Relaxed structures: K2TiFeO6

In K2TiFeO6, one Ti atom in 4 was replaced by Nb or Pb. All runs used one cell of 40 atoms, in which the atoms and the lattice relaxed.

K2TiFeO6 (P4mm), spin-polarized, relaxed in r2SCAN:
{"group": "P4mm", "cell": {"a": 3.607, "c": 10.602}, "sites": [["Fe", "1b", 0.5, 0.5, 0.2466], ["K", "1a", 0, 0, 0.0038], ["K", "1a", 0, 0, 0.4901], ["O", "1b", 0.5, 0.5, 0.401], ["O", "1b", 0.5, 0.5, 0.9137], ["O", "2c", 0, 0.5, 0.2098], ["O", "2c", 0, 0.5, 0.6881], ["Ti", "1b", 0.5, 0.5, 0.7516]]}

K2TiFeO6 (P4mm), spin-polarized, relaxed in PBEsol:
{"group": "P4mm", "cell": {"a": 3.582, "c": 10.666}, "sites": [["Fe", "1a", 0, 0, 0.2459], ["K", "1b", 0.5, 0.5, 0.0016], ["K", "1b", 0.5, 0.5, 0.496], ["O", "1a", 0, 0, 0.3997], ["O", "1a", 0, 0, 0.914], ["O", "2c", 0, 0.5, 0.2081], ["O", "2c", 0, 0.5, 0.6886], ["Ti", "1a", 0, 0, 0.7521]]}

K2TiFeO6 (P4mm), spin-polarized, relaxed in HSE06:
{"group": "P4mm", "cell": {"a": 3.6, "c": 10.845}, "sites": [["Fe", "1a", 0, 0, 0.2475], ["K", "1b", 0.5, 0.5, 0.0077], ["K", "1b", 0.5, 0.5, 0.488], ["O", "1a", 0, 0, 0.3979], ["O", "1a", 0, 0, 0.9086], ["O", "2c", 0, 0.5, 0.2117], ["O", "2c", 0, 0.5, 0.6889], ["Ti", "1a", 0, 0, 0.7517]]}

Nb substituting for Ti in K2TiFeO6 (P4mm), 1 in 4, spin-polarized, relaxed in r2SCAN:
{"group": "I4mm", "cell": {"a": 7.25, "c": 21.054}, "sites": [["Fe", "2a", 0, 0, 0.3756], ["Fe", "2a", 0, 0, 0.8769], ["Fe", "4b", 0, 0.5, 0.3763], ["K", "8c", 0.2473, 0.2473, 0.4973], ["K", "8c", 0.2482, 0.2482, 0.7557], ["Nb", "2a", 0, 0, 0.127], ["O", "2a", 0, 0, 0.0418], ["O", "2a", 0, 0, 0.2978], ["O", "2a", 0, 0, 0.5421], ["O", "2a", 0, 0, 0.7992], ["O", "4b", 0, 0.5, 0.0438], ["O", "4b", 0, 0.5, 0.2986], ["O", "8d", 0, 0.2481, 0.6559], ["O", "8d", 0, 0.2498, 0.3942], ["O", "8d", 0, 0.2501, 0.8951], ["O", "8d", 0, 0.253, 0.1573], ["Ti", "2a", 0, 0, 0.6241], ["Ti", "4b", 0, 0.5, 0.1256]]}

Nb substituting for Ti in K2TiFeO6 (P4mm), 1 in 4, spin-polarized, relaxed in PBEsol:
{"group": "I4mm", "cell": {"a": 7.205, "c": 21.175}, "sites": [["Fe", "2a", 0, 0, 0.3758], ["Fe", "2a", 0, 0, 0.8774], ["Fe", "4b", 0, 0.5, 0.3767], ["K", "8c", 0.2464, 0.2464, 0.498], ["K", "8c", 0.2474, 0.2474, 0.7535], ["Nb", "2a", 0, 0, 0.1261], ["O", "2a", 0, 0, 0.0413], ["O", "2a", 0, 0, 0.2983], ["O", "2a", 0, 0, 0.5424], ["O", "2a", 0, 0, 0.7999], ["O", "4b", 0, 0.5, 0.0437], ["O", "4b", 0, 0.5, 0.2992], ["O", "8d", 0, 0.2492, 0.6555], ["O", "8d", 0, 0.2497, 0.3948], ["O", "8d", 0, 0.2502, 0.8959], ["O", "8d", 0, 0.2522, 0.1573], ["Ti", "2a", 0, 0, 0.6242], ["Ti", "4b", 0, 0.5, 0.1252]]}

Nb substituting for Ti in K2TiFeO6 (P4mm), 1 in 4, spin-polarized, relaxed in HSE06:
{"group": "I4mm", "cell": {"a": 7.242, "c": 21.523}, "sites": [["Fe", "2a", 0, 0, 0.3757], ["Fe", "2a", 0, 0, 0.8762], ["Fe", "4b", 0, 0.5, 0.376], ["K", "8c", 0.2486, 0.2486, 0.4951], ["K", "8c", 0.2494, 0.2494, 0.7568], ["Nb", "2a", 0, 0, 0.1282], ["O", "2a", 0, 0, 0.0457], ["O", "2a", 0, 0, 0.2998], ["O", "2a", 0, 0, 0.5434], ["O", "2a", 0, 0, 0.8004], ["O", "4b", 0, 0.5, 0.0465], ["O", "4b", 0, 0.5, 0.3002], ["O", "8d", 0, 0.2451, 0.6558], ["O", "8d", 0, 0.2498, 0.3935], ["O", "8d", 0, 0.2501, 0.8939], ["O", "8d", 0, 0.2552, 0.1565], ["Ti", "2a", 0, 0, 0.6227], ["Ti", "4b", 0, 0.5, 0.1256]]}

Pb substituting for Ti in K2TiFeO6 (P4mm), 1 in 4, spin-polarized, relaxed in r2SCAN:
{"group": "I4mm", "cell": {"a": 7.251, "c": 21.515}, "sites": [["Fe", "2a", 0, 0, 0.3752], ["Fe", "2a", 0, 0, 0.8781], ["Fe", "4b", 0, 0.5, 0.376], ["K", "8c", 0.2463, 0.2463, 0.4953], ["K", "8c", 0.2485, 0.2485, 0.7563], ["O", "2a", 0, 0, 0.0249], ["O", "2a", 0, 0, 0.2993], ["O", "2a", 0, 0, 0.5432], ["O", "2a", 0, 0, 0.802], ["O", "4b", 0, 0.5, 0.0459], ["O", "4b", 0, 0.5, 0.3], ["O", "8d", 0, 0.2462, 0.6561], ["O", "8d", 0, 0.2492, 0.3936], ["O", "8d", 0, 0.2516, 0.8949], ["O", "8d", 0, 0.2624, 0.1624], ["Pb", "2a", 0, 0, 0.1182], ["Ti", "2a", 0, 0, 0.6233], ["Ti", "4b", 0, 0.5, 0.1261]]}

Pb substituting for Ti in K2TiFeO6 (P4mm), 1 in 4, spin-polarized, relaxed in PBEsol:
{"group": "I4mm", "cell": {"a": 7.2, "c": 21.658}, "sites": [["Fe", "2a", 0, 0, 0.3755], ["Fe", "2a", 0, 0, 0.8785], ["Fe", "4b", 0, 0.5, 0.3763], ["K", "8c", 0.2458, 0.2458, 0.4956], ["K", "8c", 0.2479, 0.2479, 0.7541], ["O", "2a", 0, 0, 0.0243], ["O", "2a", 0, 0, 0.2998], ["O", "2a", 0, 0, 0.5437], ["O", "2a", 0, 0, 0.8026], ["O", "4b", 0, 0.5, 0.046], ["O", "4b", 0, 0.5, 0.3005], ["O", "8d", 0, 0.2471, 0.656], ["O", "8d", 0, 0.2495, 0.3942], ["O", "8d", 0, 0.2515, 0.8957], ["O", "8d", 0, 0.2617, 0.1625], ["Pb", "2a", 0, 0, 0.117], ["Ti", "2a", 0, 0, 0.6236], ["Ti", "4b", 0, 0.5, 0.1259]]}

Pb substituting for Ti in K2TiFeO6 (P4mm), 1 in 4, spin-polarized, relaxed in HSE06:
{"group": "I4mm", "cell": {"a": 7.226, "c": 22.062}, "sites": [["Fe", "2a", 0, 0, 0.3756], ["Fe", "2a", 0, 0, 0.8766], ["Fe", "4b", 0, 0.5, 0.3756], ["K", "8c", 0.2484, 0.2484, 0.4943], ["K", "8c", 0.2497, 0.2497, 0.7556], ["O", "2a", 0, 0, 0.03], ["O", "2a", 0, 0, 0.3019], ["O", "2a", 0, 0, 0.5445], ["O", "2a", 0, 0, 0.8028], ["O", "4b", 0, 0.5, 0.0487], ["O", "4b", 0, 0.5, 0.3019], ["O", "8d", 0, 0.2438, 0.6555], ["O", "8d", 0, 0.2498, 0.3934], ["O", "8d", 0, 0.2507, 0.8937], ["O", "8d", 0, 0.264, 0.1616], ["Pb", "2a", 0, 0, 0.12], ["Ti", "2a", 0, 0, 0.6218], ["Ti", "4b", 0, 0.5, 0.1262]]}
